Computed properties of Zr3Pd4As4 (I-42m)

This crystal was derived from Zr3Pd4Sb4 (I-42m) by replacing Sb by As.

How was it computed?
We optimised the atoms and lattice with plane-wave r2SCAN in VASP, keeping the symmetry. We then ran the hybrid HSE06 (VASP) on the result. For comparison we relaxed it with PBEsol (VASP) and the machine-learned potential PET-MAD-S 1.6.

Computing times, on virtual CPUs of a shared Intel Xeon server
Method | k-points | One run
r2SCAN (VASP) | 7×7×7 | not given
r2SCAN (GPAW) | 7×7×7 | 27 min on 8 CPUs
PBEsol (VASP) | 7×7×7 | not given
HSE06 (VASP) | 6×6×6 | not given
PET-MAD-S 1.6 | n/a | under 1 s on 1 CPU
One run is the wall time to compute the 11-atom cell from scratch, at fixed geometry with those k-points, plus any analysis of its bands, orbitals and charges, which differs between methods. HSE06 (VASP) takes its exact exchange from every second k-point along each axis.

Where are the atoms?
The crystal is tetragonal (I-42m). Its primitive cell in extended XYZ format, in Å:
11
Lattice="-3.0526 3.0526 5.9927 3.0526 -3.0526 5.9927 3.0526 3.0526 -5.9927" pbc="T T T"
Zr 0 0 0
Zr 3.053 0 2.996
Zr 0 3.053 2.996
Pd -1.523 1.523 7.502
Pd 1.523 1.523 4.484
Pd 1.523 -1.523 7.502
Pd 1.529 1.529 -1.509
As 3.053 0 0
As 0 3.053 0
As 0 0 3.026
As 0 0 8.959

What does the calculation predict?
Band gap (eV): r2SCAN gives 0.65, HSE06 gives 0.83, PBEsol gives 0.58
Formation energy (eV/atom): r2SCAN gives −0.827, PBEsol gives −0.737, PET-MAD-S 1.6 gives −0.811
Volume per atom (Å³): r2SCAN gives 20.31, PBEsol gives 19.86, PET-MAD-S 1.6 gives 19.74
Harmonic-mean electron mass (m_e): r2SCAN gives 0.434, PBEsol gives 0.401
Harmonic-mean hole mass (m_e): r2SCAN gives 0.32, PBEsol gives 0.36

In r2SCAN the gap is indirect; the conduction edge is mainly Pd d and Zr d.

What is known of its stability?
At 0 K, PET-MAD-S 1.6 finds a vibration that is very soft or unstable.